Crystal record: NiHf2O5 (Cmcm)

The starting structure is that of FeTi2O5 (Cmcm), with Fe replaced by Ni, and Ti replaced by Hf. With Hf_pv and the usual pseudopotentials for O and N, hafnium's oxides and nitrides have formation energies up to about 0.1 eV per atom more negative than with more precise ones.

VASP relaxed the atoms and the lattice in PBE+U, with PBE PAW potentials (O, Ni_pv, Hf_pv), a 520 eV cutoff, Gaussian smearing of 0.05 eV, U = 6.2 eV on Ni d and 6×6×2 k-points along the computed cell's own vectors. r2SCAN was run once at that geometry, with no U, from the same starting spins. The spins are collinear and spin–orbit coupling is left out, so no moment has an orbital part. An atom's moment is the part within a sphere round it, so the atoms' moments needn't add up to the cell's. In a test, such moments on V to Ni lay typically 0.2 to 0.4 μB from measured ordered moments. In a test, a search of spin orders like the one below ended with antiparallel spins for three in four known antiferromagnets, and with parallel ones for seven in eight ferromagnets.

Computing times, on virtual CPUs of a shared Intel Xeon server
Method | k-points | Work | Runs | Total CPU time
PBE+U (VASP) | 6×6×2 | 1 cell of 16 atoms, relaxed | 4 | 66 min
r2SCAN (VASP) | 6×6×2 | 1 cell of 16 atoms, fixed geometry | 1 | 46 min
A total includes any relaxation, mostly from another method's geometry, and further runs for band edges, spin states, other properties or references, whose cells and meshes can differ.

The PBE+U formation energy is against the pure elements, each relaxed by the same method but with no U on Ni. It includes the fitted corrections of Wang et al. (2021) that the Materials Project uses: −0.687 eV for each O and −2.541 eV for each Ni. In a test on known compounds, such values lay typically 0.05 eV per atom from measured enthalpies, and over 0.18 in one case of ten. It doesn't show whether the crystal is stable against other compounds.

The crystal is orthorhombic (Cmcm). Its 16-atom cell in POSCAR format:
NiHf2O5
1.0
2.0028 -5.1273 0
2.0028 5.1273 0
0 0 10.4071
O Ni Hf
10 2 4
Direct
0.3088 0.6912 0.9343
0.6912 0.3088 0.0657
0.6912 0.3088 0.4343
0.3088 0.6912 0.5657
0.0491 0.9509 0.8867
0.9509 0.0491 0.1133
0.769 0.231 0.75
0.231 0.769 0.25
0.9509 0.0491 0.3867
0.0491 0.9509 0.6133
0.8145 0.1855 0.25
0.1855 0.8145 0.75
0.1384 0.8616 0.4314
0.8616 0.1384 0.5686
0.8616 0.1384 0.9314
0.1384 0.8616 0.0686

Spin moments in μB, in the same order of atoms:
PBE+U: −0.02 0.02 0.02 −0.02 −0.02 0.02 −0.04 0.04 0.02 −0.02 1.80 −1.80 0.01 −0.01 −0.01 0.01
r2SCAN: −0.03 0.03 0.03 −0.03 −0.04 0.04 −0.07 0.07 0.04 −0.04 1.70 −1.70 0.01 −0.01 −0.01 0.01

Property | Method and value
Net spin moment of the 16-atom cell | PBE+U gives 0.00 μB, r2SCAN gives 0.00 μB
Formation energy | PBE+U gives −3.275 eV/atom
Volume | PBE+U gives 13.36 Å³ per atom

In PBE+U the state given has antiparallel spins that cancel, and a gap at the computed k-points. Its spins started with sizes of 3 μB on Ni. The crystal was first relaxed from a start with parallel spins, and one other pattern of signs was then tried at that geometry. That lay 1 meV per atom of Ni below the first state, so it was relaxed in its turn and is the one given. The first had parallel spins, with a net moment of 4.00 μB for this cell. So small a difference leaves the true order open. The relaxation kept the symmetry of the atoms and their starting spins. Any distortions of under 0.02 Å were then averaged out.